Relaxed structures: SrAu2

Biaxial strain was applied to SrAu2 in the (0001) plane. Positive strain is tensile. The atoms and the rest of the lattice relaxed, so that the only stress is the imposed one.

SrAu2 (P6/mmm), relaxed in PW91 (ABINIT):
{"group": "P6/mmm", "cell": {"a": 4.8, "c": 3.916}, "sites": [["Au", "2c", "1/3", "2/3", 0], ["Sr", "1b", 0, 0, 0.5]]}

SrAu2 (P6/mmm), relaxed in r2SCAN (VASP):
{"group": "P6/mmm", "cell": {"a": 4.759, "c": 3.896}, "sites": [["Au", "2c", "1/3", "2/3", 0], ["Sr", "1b", 0, 0, 0.5]]}

SrAu2 (P6/mmm), relaxed in PBE+D3(BJ) (CP2K):
{"group": "P6/mmm", "cell": {"a": 4.753, "c": 3.818}, "sites": [["Au", "2c", "1/3", "2/3", 0], ["Sr", "1b", 0, 0, 0.5]]}

SrAu2 (P6/mmm), -0.5% biaxial strain in the (0001) plane, relaxed in PBE (VASP):
{"group": "P6/mmm", "cell": {"a": 4.776, "c": 3.961}, "sites": [["Au", "2c", "1/3", "2/3", 0], ["Sr", "1b", 0, 0, 0.5]]}

SrAu2 (P6/mmm), -0.5% biaxial strain in the (0001) plane, relaxed in r2SCAN (VASP):
{"group": "P6/mmm", "cell": {"a": 4.735, "c": 3.92}, "sites": [["Au", "2c", "1/3", "2/3", 0], ["Sr", "1b", 0, 0, 0.5]]}

SrAu2 (P6/mmm), -0.5% biaxial strain in the (0001) plane, relaxed in PBE+D3(BJ) (CP2K):
{"group": "P6/mmm", "cell": {"a": 4.73, "c": 3.841}, "sites": [["Au", "2c", "1/3", "2/3", 0], ["Sr", "1b", 0, 0, 0.5]]}

SrAu2 (P6/mmm), -1% biaxial strain in the (0001) plane, relaxed in PBE (VASP):
{"group": "P6/mmm", "cell": {"a": 4.752, "c": 3.991}, "sites": [["Au", "2c", "1/3", "2/3", 0], ["Sr", "1b", 0, 0, 0.5]]}

SrAu2 (P6/mmm), -1% biaxial strain in the (0001) plane, relaxed in r2SCAN (VASP):
{"group": "P6/mmm", "cell": {"a": 4.711, "c": 3.946}, "sites": [["Au", "2c", "1/3", "2/3", 0], ["Sr", "1b", 0, 0, 0.5]]}

SrAu2 (P6/mmm), -1% biaxial strain in the (0001) plane, relaxed in PBE+D3(BJ) (CP2K):
{"group": "P6/mmm", "cell": {"a": 4.706, "c": 3.865}, "sites": [["Au", "2c", "1/3", "2/3", 0], ["Sr", "1b", 0, 0, 0.5]]}

SrAu2 (P6/mmm), -1.5% biaxial strain in the (0001) plane, relaxed in PBE (VASP):
{"group": "P6/mmm", "cell": {"a": 4.728, "c": 4.022}, "sites": [["Au", "2c", "1/3", "2/3", 0], ["Sr", "1b", 0, 0, 0.5]]}

SrAu2 (P6/mmm), -1.5% biaxial strain in the (0001) plane, relaxed in PW91 (ABINIT):
{"group": "P6/mmm", "cell": {"a": 4.728, "c": 3.998}, "sites": [["Au", "2c", "1/3", "2/3", 0], ["Sr", "1b", 0, 0, 0.5]]}

SrAu2 (P6/mmm), -1.5% biaxial strain in the (0001) plane, relaxed in r2SCAN (VASP):
{"group": "P6/mmm", "cell": {"a": 4.687, "c": 3.979}, "sites": [["Au", "2c", "1/3", "2/3", 0], ["Sr", "1b", 0, 0, 0.5]]}

SrAu2 (P6/mmm), -1.5% biaxial strain in the (0001) plane, relaxed in PBE+D3(BJ) (CP2K):
{"group": "P6/mmm", "cell": {"a": 4.682, "c": 3.895}, "sites": [["Au", "2c", "1/3", "2/3", 0], ["Sr", "1b", 0, 0, 0.5]]}

SrAu2 (P6/mmm), -1.5% biaxial strain in the (0001) plane, other dimensions held, relaxed in PBE (VASP):
{"group": "P6/mmm", "cell": {"a": 4.728, "c": 3.938}, "sites": [["Au", "2c", "1/3", "2/3", 0], ["Sr", "1b", 0, 0, 0.5]]}

SrAu2 (P6/mmm), -1.5% biaxial strain in the (0001) plane, other dimensions held, relaxed in r2SCAN (VASP):
{"group": "P6/mmm", "cell": {"a": 4.687, "c": 3.899}, "sites": [["Au", "2c", "1/3", "2/3", 0], ["Sr", "1b", 0, 0, 0.5]]}

SrAu2 (P6/mmm), -1.5% biaxial strain in the (0001) plane, other dimensions held, relaxed in PBE+D3(BJ) (CP2K):
{"group": "P6/mmm", "cell": {"a": 4.682, "c": 3.818}, "sites": [["Au", "2c", "1/3", "2/3", 0], ["Sr", "1b", 0, 0, 0.5]]}
